Relaxed structures: Ce2TeS

Biaxial strain was applied to Ce2TeS in the (100) plane. Positive strain is tensile. Indices refer to the conventional cell of the ordered crystal (P4/mmm). On the cubic axes of the simpler crystal in which S and Te aren't told apart, (100) is of the type {110}. The atoms and the rest of the lattice relaxed, so that the only stress is the imposed one.

Ce2TeS (P4/mmm), -1% biaxial strain in the (100) plane, spin-polarized, relaxed in PBEsol (VASP):
{"group": "Pmmm", "cell": {"a": 4.17, "b": 4.245, "c": 5.906}, "sites": [["Ce", "1a", 0, 0, 0], ["Ce", "1h", 0.5, 0.5, 0.5], ["S", "1c", 0, 0, 0.5], ["Te", "1f", 0.5, 0.5, 0]]}

Ce2TeS (P4/mmm), -0.5% biaxial strain in the (100) plane, spin-polarized, relaxed in PBEsol (VASP):
{"group": "Pmmm", "cell": {"a": 4.191, "b": 4.229, "c": 5.936}, "sites": [["Ce", "1a", 0, 0, 0], ["Ce", "1h", 0.5, 0.5, 0.5], ["S", "1c", 0, 0, 0.5], ["Te", "1f", 0.5, 0.5, 0]]}

Ce2TeS (P4/mmm), +0.5% biaxial strain in the (100) plane, spin-polarized, relaxed in PBEsol (VASP):
{"group": "Pmmm", "cell": {"a": 4.197, "b": 4.233, "c": 5.995}, "sites": [["Ce", "1a", 0, 0, 0], ["Ce", "1h", 0.5, 0.5, 0.5], ["S", "1c", 0, 0, 0.5], ["Te", "1f", 0.5, 0.5, 0]]}

Ce2TeS (P4/mmm), +1% biaxial strain in the (100) plane, spin-polarized, relaxed in PBEsol (VASP):
{"group": "Pmmm", "cell": {"a": 4.181, "b": 4.254, "c": 6.025}, "sites": [["Ce", "1a", 0, 0, 0], ["Ce", "1h", 0.5, 0.5, 0.5], ["S", "1c", 0, 0, 0.5], ["Te", "1f", 0.5, 0.5, 0]]}

Ce2TeS (P4/mmm), +1% biaxial strain in the (100) plane, other dimensions held, spin-polarized, relaxed in PBEsol (VASP):
{"group": "Pmmm", "cell": {"a": 4.212, "b": 4.254, "c": 6.025}, "sites": [["Ce", "1a", 0, 0, 0], ["Ce", "1h", 0.5, 0.5, 0.5], ["S", "1c", 0, 0, 0.5], ["Te", "1f", 0.5, 0.5, 0]]}
